Relaxed structures: PbMg2SeTe2

In PbMg2SeTe2, every Mg atom was replaced by Mn, Zn or Hg. Each began in the structure of PbMg2SeTe2, and the atoms and the lattice relaxed within its symmetry.

PbMg2SeTe2 (Imm2), unstable to distortion according to a learned potential, relaxed in LDA (SIESTA):
{"group": "Imm2", "cell": {"a": 4.471, "b": 4.701, "c": 19.698}, "sites": [["Mg", "2a", 0, 0, 0.3329], ["Mg", "2a", 0, 0, 0.674], ["Pb", "2a", 0, 0, 0.9893], ["Se", "2b", 0, 0.5, 0.9005], ["Te", "2b", 0, 0.5, 0.2564], ["Te", "2b", 0, 0.5, 0.5968]]}

PbMn2SeTe2 (Imm2), spin-polarized, unstable to distortion according to a learned potential, relaxed in PBEsol (VASP):
{"group": "Imm2", "cell": {"a": 4.388, "b": 4.609, "c": 19.295}, "sites": [["Mn", "2b", 0, 0.5, 0.3315], ["Mn", "2b", 0, 0.5, 0.6748], ["Pb", "2b", 0, 0.5, 0.9896], ["Se", "2a", 0, 0, 0.8957], ["Te", "2a", 0, 0, 0.256], ["Te", "2a", 0, 0, 0.6024]]}

PbMn2SeTe2 (Imm2), spin-polarized, unstable to distortion according to a learned potential, relaxed in LDA (SIESTA):
{"group": "Imm2", "cell": {"a": 4.354, "b": 4.612, "c": 18.761}, "sites": [["Mn", "2a", 0, 0, 0.3304], ["Mn", "2a", 0, 0, 0.6749], ["Pb", "2a", 0, 0, 0.989], ["Se", "2b", 0, 0.5, 0.8938], ["Te", "2b", 0, 0.5, 0.2568], ["Te", "2b", 0, 0.5, 0.6051]]}

PbZn2SeTe2 (Imm2), unstable to distortion according to a learned potential, relaxed in LDA (SIESTA):
{"group": "Imm2", "cell": {"a": 4.267, "b": 4.426, "c": 19.718}, "sites": [["Pb", "2b", 0, 0.5, 0.991], ["Se", "2a", 0, 0, 0.8942], ["Te", "2a", 0, 0, 0.255], ["Te", "2a", 0, 0, 0.6037], ["Zn", "2b", 0, 0.5, 0.3285], ["Zn", "2b", 0, 0.5, 0.6777]]}

PbHg2SeTe2 (Imm2), unstable to distortion according to a learned potential, relaxed in LDA (SIESTA):
{"group": "Imm2", "cell": {"a": 4.557, "b": 4.725, "c": 19.96}, "sites": [["Hg", "2b", 0, 0.5, 0.3325], ["Hg", "2b", 0, 0.5, 0.6728], ["Pb", "2b", 0, 0.5, 0.9904], ["Se", "2a", 0, 0, 0.9039], ["Te", "2a", 0, 0, 0.2551], ["Te", "2a", 0, 0, 0.5953]]}

PbMn2SeTe2 (Imm2), held on the lattice of PbMg2SeTe2, spin-polarized, relaxed in r2SCAN (VASP):
{"group": "Imm2", "cell": {"a": 4.497, "b": 4.714, "c": 20.01}, "sites": [["Mn", "2b", 0, 0.5, 0.3322], ["Mn", "2b", 0, 0.5, 0.6748], ["Pb", "2b", 0, 0.5, 0.9898], ["Se", "2a", 0, 0, 0.8976], ["Te", "2a", 0, 0, 0.2558], ["Te", "2a", 0, 0, 0.5998]]}

PbMn2SeTe2 (Imm2), held on the lattice of PbMg2SeTe2, spin-polarized, relaxed in PBEsol (VASP):
{"group": "Imm2", "cell": {"a": 4.482, "b": 4.715, "c": 19.782}, "sites": [["Mn", "2a", 0, 0, 0.3316], ["Mn", "2a", 0, 0, 0.675], ["Pb", "2a", 0, 0, 0.9899], ["Se", "2b", 0, 0.5, 0.8962], ["Te", "2b", 0, 0.5, 0.2557], ["Te", "2b", 0, 0.5, 0.6016]]}

PbMn2SeTe2 (Imm2), held on the lattice of PbMg2SeTe2, spin-polarized, relaxed in LDA (SIESTA):
{"group": "Imm2", "cell": {"a": 4.471, "b": 4.7, "c": 19.705}, "sites": [["Mn", "2a", 0, 0, 0.3312], ["Mn", "2a", 0, 0, 0.6753], ["Pb", "2a", 0, 0, 0.9901], ["Se", "2b", 0, 0.5, 0.8955], ["Te", "2b", 0, 0.5, 0.2557], ["Te", "2b", 0, 0.5, 0.6022]]}
